Relaxed structures: GeSi4C5

One point defect at a time was put into GeSi4C5: C vacancy (site 1 of 5); Ge-on-Si antisite (site 4 of 4). The perfect cell has 40 atoms. Its lattice was held, and the atoms relaxed.

A neutral C vacancy (site 1 of 5) in GeSi4C5 (P3m1), 40-atom cell, relaxed in PBEsol (VASP):
{"group": "P3m1", "cell": {"a": 6.219, "c": 12.72}, "sites": [["C", "1a", 0, 0, 0.1498], ["C", "1a", 0, 0, 0.7542], ["C", "1b", "1/3", "2/3", 0.3482], ["C", "1c", "2/3", "1/3", 0.5434], ["C", "3d", 0.1646, 0.3291, 0.951], ["C", "3d", 0.1666, 0.3333, 0.5439], ["C", "3d", 0.3333, 0.1666, 0.3475], ["C", "3d", 0.5, 0, 0.1503], ["C", "3d", 0.5005, 0.001, 0.7564], ["Ge", "1a", 0, 0, 0.5985], ["Ge", "3d", 0.5004, 0.0008, 0.5993], ["Si", "1a", 0, 0, 0.0017], ["Si", "1b", "1/3", "2/3", 0.1991], ["Si", "1c", "2/3", "1/3", 0.3959], ["Si", "1c", "2/3", "1/3", 0.8105], ["Si", "3d", 0.0152, 0.5076, 0.0024], ["Si", "3d", 0.1664, 0.3328, 0.8023], ["Si", "3d", 0.1667, 0.3334, 0.3964], ["Si", "3d", 0.3335, 0.1667, 0.1991]]}

A neutral Ge-on-Si antisite (site 4 of 4) in GeSi4C5 (P3m1), 40-atom cell, relaxed in PBEsol (VASP):
{"group": "P3m1", "cell": {"a": 6.219, "c": 12.72}, "sites": [["C", "1a", 0, 0, 0.3532], ["C", "1b", "1/3", "2/3", 0.5438], ["C", "1b", "1/3", "2/3", 0.9511], ["C", "1c", "2/3", "1/3", 0.1502], ["C", "1c", "2/3", "1/3", 0.7561], ["C", "3d", 0.1666, 0.3331, 0.7552], ["C", "3d", 0.1714, 0.3427, 0.1483], ["C", "3d", 0.3332, 0.1666, 0.9529], ["C", "3d", 0.3345, 0.1672, 0.5446], ["C", "3d", 0.5, 0.0001, 0.3477], ["Ge", "1a", 0, 0, 0.199], ["Ge", "1c", "2/3", "1/3", 0.6004], ["Ge", "3d", 0.1666, 0.3333, 0.5991], ["Si", "1b", "1/3", "2/3", 0.3963], ["Si", "1b", "1/3", "2/3", 0.8028], ["Si", "1c", "2/3", "1/3", 0.0015], ["Si", "3d", 0.0005, 0.5003, 0.1988], ["Si", "3d", 0.1675, 0.3349, 0.0005], ["Si", "3d", 0.3332, 0.1666, 0.8038], ["Si", "3d", 0.3346, 0.1673, 0.3975]]}
